Relaxed structures: HfTiO4

A uniaxial stress strained HfTiO4 along [010]. Positive strain is tensile. Indices refer to the conventional cell of the ordered crystal (Pc). The atoms and the rest of the lattice relaxed, so that the only stress is the imposed one.

HfTiO4 (Pc), +1.2% uniaxial strain along [010], relaxed in PBE (VASP) (doubtful: the result may have an error that comes from the set-up or the analysis):
{"group": "Pc", "cell": {"a": 4.962, "b": 5.044, "c": 5.344, "beta": 96.93}, "sites": [["Hf", "2a", 0.2877, 0.2153, 0.7139], ["O", "2a", 0.0501, 0.0535, 0.3823], ["O", "2a", 0.4367, 0.4484, 0.4148], ["O", "2a", 0.5483, 0.0508, 0.0506], ["O", "2a", 0.9254, 0.448, 0.6419], ["Ti", "2a", 0.7518, 0.2851, 0.2964]]}

HfTiO4 (Pc), +2.4% uniaxial strain along [010], relaxed in PBE (VASP) (doubtful: the result may have an error that comes from the set-up or the analysis):
{"group": "Pc", "cell": {"a": 4.953, "b": 5.104, "c": 5.318, "beta": 97.48}, "sites": [["Hf", "2a", 0.2876, 0.2135, 0.7144], ["O", "2a", 0.0498, 0.06, 0.3762], ["O", "2a", 0.4399, 0.452, 0.4213], ["O", "2a", 0.5454, 0.0526, 0.0516], ["O", "2a", 0.927, 0.4433, 0.6438], ["Ti", "2a", 0.7501, 0.2909, 0.2928]]}

HfTiO4 (Pc), +3.6% uniaxial strain along [010], relaxed in PBE (VASP) (doubtful):
{"group": "Pc", "cell": {"a": 4.959, "b": 5.164, "c": 5.282, "beta": 98.71}, "sites": [["Hf", "2a", 0.2863, 0.2097, 0.7144], ["O", "2a", 0.049, 0.0702, 0.365], ["O", "2a", 0.4473, 0.4607, 0.4351], ["O", "2a", 0.5406, 0.0538, 0.0545], ["O", "2a", 0.9307, 0.4372, 0.6445], ["Ti", "2a", 0.7461, 0.3014, 0.2864]]}

HfTiO4 (Pc), +3.6% uniaxial strain along [010], other dimensions held, relaxed in PBE (VASP) (doubtful: the result may have an error that comes from the set-up or the analysis):
{"group": "Pc", "cell": {"a": 4.976, "b": 5.164, "c": 5.367, "beta": 96.62}, "sites": [["Hf", "2a", 0.2869, 0.2134, 0.7137], ["O", "2a", 0.0514, 0.0612, 0.3774], ["O", "2a", 0.4409, 0.4509, 0.4178], ["O", "2a", 0.5426, 0.0558, 0.0553], ["O", "2a", 0.9267, 0.4438, 0.6434], ["Ti", "2a", 0.7516, 0.2909, 0.2924]]}
